Crystal record: SbRuO3 (P4mm)

This crystal was derived from BiRuO3 (P4mm; itself made from BiFeO3 by substitution) by replacing Bi by Sb.

How was it computed?
PBEsol: plane-wave DFT (VASP), gave the structure
MACE-MPA-0: machine-learned potential, relaxed for itself

Computing times, on virtual CPUs of a shared server
Method | k-points | One run
PBEsol (VASP) | 9×9×10 | 46 s on 1 CPU
MACE-MPA-0 | n/a | under 1 s on 1 CPU
One run is the wall time to compute the 5-atom cell from scratch, at fixed geometry with those k-points, plus any analysis of its bands, orbitals and charges, which differs between methods.

A machine-learned potential finds that this structure, once disturbed, distorts and gains at least 143 meV per atom. The density of states is a broadened average over interpolated bands, and can be 20% or more from the value at the Fermi level itself.

What does the calculation predict?
Method | Formation energy (eV/atom) | Volume per atom (Å³) | Density of states at E_F (states/eV per atom)
PBEsol | −0.854 | 12.39 | 0.44
MACE-MPA-0 | −0.895 | 13.29 | n/a

It has no band gap in PBEsol, and the states at the Fermi level are mainly Ru d.

What is known of its stability?
At 0 K, MACE-MPA-0 finds it unstable, with imaginary vibration at the zone centre (down to 67i cm⁻¹).

Where are the atoms?
The crystal is tetragonal (P4mm). Its primitive cell in extended XYZ format, in Å:
5
Lattice="4.0308 0 0 0 4.0308 0 0 0 3.8119" pbc="T T T"
O 0 0 3.469
O 2.015 0 1.266
O 0 2.015 1.266
Ru 0 0 1.576
Sb 2.015 2.015 0.207